Relaxed structures: YSc5InN7

One point defect at a time was put into YSc5InN7: N vacancy (site 6 of 7); N vacancy (site 7 of 7); Y-on-Sc antisite (site 3 of 5). The perfect cell has 28 atoms. Its lattice was held, and the atoms relaxed.

YSc5InN7 (Cm), relaxed in r2SCAN:
{"group": "Cm", "cell": {"a": 10.237, "b": 4.589, "c": 7.255, "beta": 98.02}, "sites": [["In", "2a", 0.1435, 0, 0.4307], ["N", "2a", 0.0026, 0.5, 0.9934], ["N", "2a", 0.0702, 0, 0.7213], ["N", "2a", 0.1502, 0.5, 0.434], ["N", "2a", 0.2086, 0, 0.1295], ["N", "2a", 0.285, 0.5, 0.8548], ["N", "2a", 0.363, 0, 0.586], ["N", "2a", 0.4183, 0.5, 0.2808], ["Sc", "2a", 0.0015, 0, 0.9936], ["Sc", "2a", 0.072, 0.5, 0.7186], ["Sc", "2a", 0.2148, 0.5, 0.1377], ["Sc", "2a", 0.285, 0, 0.8555], ["Sc", "2a", 0.3558, 0.5, 0.5775], ["Y", "2a", 0.4296, 0, 0.2866]]}

YSc5InN7 (Cm), relaxed in PBEsol:
{"group": "Cm", "cell": {"a": 10.175, "b": 4.557, "c": 7.212, "beta": 97.99}, "sites": [["In", "2a", 0.1436, 0, 0.4306], ["N", "2a", 0.0025, 0.5, 0.994], ["N", "2a", 0.0701, 0, 0.7226], ["N", "2a", 0.1501, 0.5, 0.4341], ["N", "2a", 0.2088, 0, 0.1281], ["N", "2a", 0.285, 0.5, 0.8541], ["N", "2a", 0.3642, 0, 0.5864], ["N", "2a", 0.4168, 0.5, 0.2804], ["Sc", "2a", 0.0012, 0, 0.9935], ["Sc", "2a", 0.0723, 0.5, 0.7184], ["Sc", "2a", 0.2145, 0.5, 0.1375], ["Sc", "2a", 0.2851, 0, 0.8559], ["Sc", "2a", 0.3562, 0.5, 0.5776], ["Y", "2a", 0.4297, 0, 0.2867]]}

YSc5InN7 (Cm), relaxed in r2SCAN+D3(BJ)-ATM:
{"group": "Cm", "cell": {"a": 10.212, "b": 4.578, "c": 7.237, "beta": 98.02}, "sites": [["In", "2a", 0.1435, 0, 0.4306], ["N", "2a", 0.0026, 0.5, 0.9935], ["N", "2a", 0.0702, 0, 0.7213], ["N", "2a", 0.1503, 0.5, 0.434], ["N", "2a", 0.2085, 0, 0.1295], ["N", "2a", 0.2851, 0.5, 0.8548], ["N", "2a", 0.363, 0, 0.586], ["N", "2a", 0.4183, 0.5, 0.2808], ["Sc", "2a", 0.0013, 0, 0.9937], ["Sc", "2a", 0.0721, 0.5, 0.7185], ["Sc", "2a", 0.2146, 0.5, 0.1378], ["Sc", "2a", 0.285, 0, 0.8555], ["Sc", "2a", 0.356, 0.5, 0.5774], ["Y", "2a", 0.4296, 0, 0.2867]]}

A neutral N vacancy (site 6 of 7) in YSc5InN7 (Cm), 28-atom cell, relaxed in r2SCAN:
27
Lattice="-5.1187 2.2947 -0.0041 5.1187 6.884 0.0041 1.0181 -4.5893 -7.1834" pbc="T T T"
N 0.974 2.292 -7.157
Sc 6.123 2.282 -7.177
N 0.979 -2.293 -7.145
Sc 0.998 0.011 -7.144
N -2.04 -2.294 -6.109
Sc -2.037 -0.02 -6.135
N 3.077 0 -6.135
Sc 3.071 2.313 -6.116
Sc 0.035 -2.286 -5.259
N 0.025 0.006 -5.193
N 0.035 4.588 -5.19
Sc -0.016 2.283 -5.137
N -3.16 -0.001 -4.216
N 1.987 2.299 -4.212
Sc 1.944 4.593 -4.2
Sc 2.063 -0.004 -4.14
In -1.018 -0.083 -3.105
N -1.098 2.297 -3.116
In -1.053 4.68 -3.089
Y 1.017 2.302 -2.06
N 1.117 -0.004 -2.012
N 1.19 4.588 -2.038
Y 1.092 6.874 -2.025
Sc -2.046 2.306 -1.014
N -2.012 4.578 -0.916
Sc 3.037 4.58 -0.862
N 3.099 6.89 -0.914

A neutral N vacancy (site 6 of 7) in YSc5InN7 (Cm), 28-atom cell, relaxed in PBEsol:
27
Lattice="-5.0876 2.2783 -0.0053 5.0876 6.835 0.0053 1.0101 -4.5567 -7.1409" pbc="T T T"
N 0.971 -2.276 -7.105
Sc 0.995 0.011 -7.101
N 0.968 2.276 -7.115
Sc 6.088 2.266 -7.135
N -2.029 -2.278 -6.076
Sc -2.027 -0.019 -6.102
N 3.057 -0.001 -6.094
Sc 3.05 2.296 -6.08
Sc 0.032 -2.27 -5.23
N 0.026 0.001 -5.164
N 0.034 4.558 -5.165
Sc -0.021 2.267 -5.105
N -3.146 -0.005 -4.193
N 1.968 2.284 -4.189
Sc 1.926 4.561 -4.177
Sc 2.045 -0.004 -4.114
In -1.013 -0.084 -3.086
N -1.091 2.28 -3.097
In -1.048 4.652 -3.07
N 1.116 -0.004 -2.001
Y 1.011 2.286 -2.049
N 1.188 4.557 -2.026
Y 1.089 6.825 -2.009
Sc -2.031 2.29 -1.007
N -2.002 4.549 -0.908
Sc 3.021 4.547 -0.852
N 3.077 6.837 -0.905

A neutral N vacancy (site 6 of 7) in YSc5InN7 (Cm), 28-atom cell, relaxed in r2SCAN+D3(BJ)-ATM:
27
Lattice="-5.106 2.2889 -0.0042 5.106 6.8667 0.0042 1.0153 -4.5778 -7.1654" pbc="T T T"
Sc 6.11 2.277 -7.159
N 0.977 -2.287 -7.126
Sc 0.997 0.011 -7.126
N 0.972 2.287 -7.138
N -2.035 -2.289 -6.096
Sc -2.032 -0.019 -6.121
N 3.069 0 -6.12
Sc 3.063 2.307 -6.102
Sc 0.033 -2.281 -5.244
N 0.024 0.004 -5.177
N 0.034 4.577 -5.175
Sc -0.018 2.278 -5.123
N -3.149 -0.002 -4.205
N 1.983 2.293 -4.201
Sc 1.941 4.581 -4.188
Sc 2.056 -0.003 -4.129
In -1.017 -0.083 -3.096
N -1.095 2.291 -3.107
In -1.05 4.669 -3.081
Y 1.014 2.296 -2.055
N 1.112 -0.004 -2.009
N 1.183 4.577 -2.033
Y 1.087 6.857 -2.02
Sc -2.04 2.299 -1.012
N -2.005 4.568 -0.916
Sc 3.031 4.569 -0.862
N 3.092 6.871 -0.914

A neutral N vacancy (site 7 of 7) in YSc5InN7 (Cm), 28-atom cell, relaxed in r2SCAN:
27
Lattice="-5.1187 2.2947 -0.0041 5.1187 6.884 0.0041 1.0181 -4.5893 -7.1834" pbc="T T T"
Sc 1.028 0.106 -7.146
N 0.984 2.296 -7.135
Sc 0.996 4.484 -7.139
N -2.04 -2.29 -6.158
N 3.066 -0.005 -6.15
Sc -1.937 -0.013 -6.109
Sc 3.098 2.306 -6.138
N 0.022 -0.01 -5.187
N 0.018 4.599 -5.187
Sc -0.044 -2.31 -5.081
Sc -0.012 2.306 -5.143
N -3.121 -0.003 -4.232
Sc 2.063 -0.012 -4.179
N 2.003 2.297 -4.186
Sc 2.051 4.6 -4.164
In -1.031 0.007 -3.071
N -1.095 2.294 -3.114
In -1.039 4.582 -3.079
N 4.033 4.591 -3.14
Y 1.019 2.303 -2.095
Y 1.022 6.878 -2.07
N 1.097 0.004 -2.004
N 1.099 4.587 -2.006
Sc -2.148 2.303 -1.029
Sc 3.038 4.581 -0.978
N -1.997 4.578 -0.934
N 3.131 6.896 -0.94

A neutral N vacancy (site 7 of 7) in YSc5InN7 (Cm), 28-atom cell, relaxed in PBEsol:
27
Lattice="-5.0876 2.2783 -0.0053 5.0876 6.835 0.0053 1.0101 -4.5567 -7.1409" pbc="T T T"
Sc 1.024 0.106 -7.102
N 0.978 2.28 -7.096
Sc 0.991 4.452 -7.094
N -2.03 -2.273 -6.121
Sc -1.926 -0.012 -6.075
N 3.045 -0.005 -6.111
Sc 3.077 2.289 -6.104
N 0.022 -0.01 -5.167
N 0.018 4.567 -5.166
Sc -0.017 2.29 -5.111
Sc -0.049 -2.294 -5.049
N -3.115 -0.002 -4.213
Sc 2.046 -0.012 -4.153
N 1.977 2.28 -4.162
Sc 2.034 4.568 -4.138
In -1.027 0.007 -3.053
N -1.088 2.277 -3.097
In -1.034 4.55 -3.059
N 4.008 4.558 -3.123
Y 1.012 2.286 -2.083
Y 1.015 6.829 -2.057
N 1.105 0.004 -1.99
N 1.106 4.554 -1.993
Sc -2.133 2.287 -1.022
Sc 3.021 4.549 -0.971
N -1.987 4.545 -0.921
N 3.109 6.847 -0.925

A neutral N vacancy (site 7 of 7) in YSc5InN7 (Cm), 28-atom cell, relaxed in r2SCAN+D3(BJ)-ATM:
27
Lattice="-5.106 2.2889 -0.0042 5.106 6.8667 0.0042 1.0153 -4.5778 -7.1654" pbc="T T T"
Sc 1.027 0.104 -7.128
N 0.982 2.29 -7.117
Sc 0.995 4.475 -7.121
N -2.034 -2.284 -6.143
Sc -1.935 -0.012 -6.095
N 3.059 -0.005 -6.135
Sc 3.089 2.3 -6.123
N 0.022 -0.01 -5.174
N 0.018 4.588 -5.173
Sc -0.044 -2.304 -5.071
Sc -0.014 2.3 -5.129
N -3.113 -0.002 -4.222
Sc 2.055 -0.011 -4.168
N 1.997 2.291 -4.175
Sc 2.044 4.588 -4.153
In -1.029 0.007 -3.065
N -1.093 2.288 -3.105
In -1.037 4.571 -3.072
N 4.022 4.579 -3.13
Y 1.016 2.297 -2.087
Y 1.02 6.86 -2.065
N 1.094 0.004 -1.999
N 1.096 4.575 -2.001
Sc -2.14 2.297 -1.026
Sc 3.033 4.57 -0.977
N -1.992 4.566 -0.932
N 3.123 6.88 -0.938

A neutral Y-on-Sc antisite (site 3 of 5) in YSc5InN7 (Cm), 28-atom cell, relaxed in r2SCAN:
28
Lattice="-5.1187 2.2947 -0.0041 5.1187 6.884 0.0041 1.0181 -4.5893 -7.1834" pbc="T T T"
N 0.997 -2.293 -7.131
Sc 0.994 -0.023 -7.113
N 1.05 2.293 -7.106
Sc 1.01 4.611 -7.13
N -2.054 -2.291 -6.138
Sc -2.053 -0.015 -6.132
N 3.049 -0.006 -6.082
Sc 3.066 2.311 -6.13
Sc -0.01 -2.296 -5.159
N 0.016 0.003 -5.182
N 0.023 4.586 -5.194
Sc 0 2.295 -5.144
N -3.122 -0.005 -4.208
N 2.002 2.299 -4.194
Sc 2.049 4.59 -4.168
Sc 2.065 0.001 -4.141
N 4.046 4.598 -3.184
In -1.025 0.012 -3.113
N -1.095 2.286 -3.125
In -1.022 4.576 -3.108
Y 0.998 2.28 -2.061
N 1.04 4.59 -2.067
Y 1.028 6.9 -2.07
N 1.112 0.001 -2.018
Sc -2.06 2.299 -0.988
Y 3.075 4.586 -1.008
N -2.012 4.525 -0.916
N 3.12 6.948 -0.925

A neutral Y-on-Sc antisite (site 3 of 5) in YSc5InN7 (Cm), 28-atom cell, relaxed in PBEsol:
28
Lattice="-5.0876 2.2783 -0.0053 5.0876 6.835 0.0053 1.0101 -4.5567 -7.1409" pbc="T T T"
N 0.991 -2.276 -7.093
Sc 0.991 -0.021 -7.071
N 1.044 2.277 -7.068
Sc 1.006 4.577 -7.087
N -2.043 -2.275 -6.098
Sc -2.041 -0.014 -6.1
Sc 3.049 2.293 -6.095
N 3.03 -0.005 -6.042
N 0.017 0.003 -5.159
N 0.024 4.554 -5.171
Sc -0.012 -2.28 -5.13
Sc -0.004 2.279 -5.113
N -3.117 -0.004 -4.188
N 1.976 2.282 -4.173
Sc 2.046 0.001 -4.115
Sc 2.032 4.557 -4.144
N 4.021 4.566 -3.164
In -1.023 0.011 -3.094
N -1.089 2.27 -3.106
In -1.02 4.544 -3.088
N 1.046 4.557 -2.053
Y 1.02 6.85 -2.058
N 1.122 0.001 -2.002
Y 0.989 2.264 -2.049
Sc -2.045 2.282 -0.982
Y 3.059 4.553 -1.002
N -2.004 4.493 -0.901
N 3.097 6.898 -0.908

A neutral Y-on-Sc antisite (site 3 of 5) in YSc5InN7 (Cm), 28-atom cell, relaxed in r2SCAN+D3(BJ)-ATM:
28
Lattice="-5.106 2.2889 -0.0042 5.106 6.8667 0.0042 1.0153 -4.5778 -7.1654" pbc="T T T"
N 0.995 -2.287 -7.113
Sc 0.994 -0.022 -7.096
N 1.048 2.287 -7.088
Sc 1.01 4.599 -7.113
N -2.049 -2.285 -6.123
Sc -2.047 -0.015 -6.117
N 3.041 -0.006 -6.067
Sc 3.059 2.305 -6.115
N 0.016 0.003 -5.168
N 0.022 4.575 -5.18
Sc -0.011 -2.29 -5.147
Sc -0.001 2.29 -5.131
N -3.114 -0.005 -4.198
N 1.996 2.294 -4.184
Sc 2.042 4.578 -4.157
Sc 2.058 0 -4.129
N 4.036 4.587 -3.176
In -1.024 0.012 -3.105
N -1.093 2.281 -3.116
In -1.022 4.564 -3.1
Y 0.995 2.275 -2.056
N 1.037 4.578 -2.061
Y 1.025 6.882 -2.065
N 1.109 0.001 -2.013
Sc -2.053 2.293 -0.987
Y 3.069 4.575 -1.006
N -2.006 4.513 -0.915
N 3.113 6.931 -0.923
